Relaxed structures: Pt3Sn

In Pt3Sn, one Sn atom in 8 was replaced by Sc or Re. All runs used one cell of 32 atoms, in which the atoms and the lattice relaxed.

Sc substituting for Sn in Pt3Sn (Pm-3m), 1 in 8, relaxed in r2SCAN (VASP):
{"group": "Pm-3m", "cell": {"a": 8.048}, "sites": [["Pt", "12i", 0, 0.2479, 0.2479], ["Pt", "12j", 0.2497, 0.2497, 0.5], ["Sc", "1a", 0, 0, 0], ["Sn", "1b", 0.5, 0.5, 0.5], ["Sn", "3c", 0, 0.5, 0.5], ["Sn", "3d", 0, 0, 0.5]]}

Sc substituting for Sn in Pt3Sn (Pm-3m), 1 in 8, relaxed in PBEsol (VASP):
{"group": "Pm-3m", "cell": {"a": 7.999}, "sites": [["Pt", "12i", 0, 0.2476, 0.2476], ["Pt", "12j", 0.2497, 0.2497, 0.5], ["Sc", "1a", 0, 0, 0], ["Sn", "1b", 0.5, 0.5, 0.5], ["Sn", "3c", 0, 0.5, 0.5], ["Sn", "3d", 0, 0, 0.5]]}

Re substituting for Sn in Pt3Sn (Pm-3m), 1 in 8, spin-polarized, relaxed in r2SCAN (VASP):
{"group": "Pm-3m", "cell": {"a": 8.039}, "sites": [["Pt", "12i", 0, 0.2452, 0.2452], ["Pt", "12j", 0.2491, 0.2491, 0.5], ["Re", "1a", 0, 0, 0], ["Sn", "1b", 0.5, 0.5, 0.5], ["Sn", "3c", 0, 0.5, 0.5], ["Sn", "3d", 0, 0, 0.5]]}

Re substituting for Sn in Pt3Sn (Pm-3m), 1 in 8, spin-polarized, relaxed in PBEsol (VASP):
{"group": "Pm-3m", "cell": {"a": 7.992}, "sites": [["Pt", "12i", 0, 0.2446, 0.2446], ["Pt", "12j", 0.2489, 0.2489, 0.5], ["Re", "1a", 0, 0, 0], ["Sn", "1b", 0.5, 0.5, 0.5], ["Sn", "3c", 0, 0.5, 0.5], ["Sn", "3d", 0, 0, 0.5]]}
